Relaxed structures: K3NaAu2As2

In K3NaAu2As2, a fraction x of the K atoms was replaced by Cs. Every composition used one cell of 8 atoms with 3 of these sites, and the atoms and the lattice relaxed.

CsK2NaAu2As2 (Pm), relaxed in PBEsol (VASP):
{"group": "Pm", "cell": {"a": 6.119, "b": 6.048, "c": 6.571, "beta": 105.93}, "sites": [["As", "1a", 0.7724, 0, 0.4636], ["As", "1b", 0.3148, 0.5, 0.9025], ["Au", "2c", 0.5351, 0.2512, 0.1896], ["Cs", "1a", 0.9857, 0, 0.005], ["K", "1a", 0.3493, 0, 0.6798], ["K", "1b", 0.0695, 0.5, 0.3472], ["Na", "1b", 0.6884, 0.5, 0.65]]}

CsK2NaAu2As2 (Pm), relaxed in r2SCAN (VASP):
{"group": "Pm", "cell": {"a": 6.127, "b": 6.177, "c": 6.651, "beta": 106.49}, "sites": [["As", "1a", 0.7638, 0, 0.4626], ["As", "1b", 0.3219, 0.5, 0.9008], ["Au", "2c", 0.5356, 0.254, 0.1911], ["Cs", "1a", 0.9842, 0, 0.0079], ["K", "1a", 0.3456, 0, 0.6852], ["K", "1b", 0.0719, 0.5, 0.3438], ["Na", "1b", 0.6917, 0.5, 0.6449]]}

Cs2KNaAu2As2 (Pm), unstable to distortion according to a learned potential, relaxed in PBEsol (VASP):
{"group": "Pm", "cell": {"a": 6.267, "b": 6.319, "c": 6.616, "beta": 104.3}, "sites": [["As", "1a", 0.5575, 0, 0.2074], ["As", "1b", 0.0685, 0.5, 0.6639], ["Au", "2c", 0.8022, 0.2441, 0.4583], ["Cs", "1a", 0.3376, 0, 0.6497], ["Cs", "1b", 0.6418, 0.5, 0.9485], ["K", "1a", 0.0052, 0, 0.0117], ["Na", "1b", 0.3576, 0.5, 0.3521]]}

Cs2KNaAu2As2 (Pm), unstable to distortion according to a learned potential, relaxed in r2SCAN (VASP):
{"group": "Pm", "cell": {"a": 6.238, "b": 6.518, "c": 6.778, "beta": 104.03}, "sites": [["As", "1a", 0.5595, 0, 0.21], ["As", "1b", 0.0598, 0.5, 0.6511], ["Au", "2c", 0.7997, 0.2448, 0.451], ["Cs", "1a", 0.3358, 0, 0.6495], ["Cs", "1b", 0.6408, 0.5, 0.9525], ["K", "1a", 0.0079, 0, 0.017], ["Na", "1b", 0.3696, 0.5, 0.3678]]}

Cs3NaAu2As2 (Pm), unstable to distortion according to a learned potential, relaxed in PBEsol (VASP):
{"group": "Pm", "cell": {"a": 6.603, "b": 6.281, "c": 6.622, "beta": 105.65}, "sites": [["As", "1a", 0.4536, 0, 0.7774], ["As", "1b", 0.9281, 0.5, 0.3499], ["Au", "2c", 0.1962, 0.242, 0.539], ["Cs", "1a", 0.0028, 0, 0.9901], ["Cs", "1a", 0.6716, 0, 0.3494], ["Cs", "1b", 0.3537, 0.5, 0.0561], ["Na", "1b", 0.6251, 0.5, 0.6492]]}

Cs3NaAu2As2 (Pm), unstable to distortion according to a learned potential, relaxed in r2SCAN (VASP):
{"group": "Pm", "cell": {"a": 6.601, "b": 6.475, "c": 6.781, "beta": 105.76}, "sites": [["As", "1a", 0.4508, 0, 0.773], ["As", "1b", 0.9336, 0.5, 0.3595], ["Au", "2c", 0.1984, 0.2434, 0.5433], ["Cs", "1a", 0.0051, 0, 0.9951], ["Cs", "1a", 0.6717, 0, 0.3517], ["Cs", "1b", 0.3536, 0.5, 0.0498], ["Na", "1b", 0.6158, 0.5, 0.6345]]}
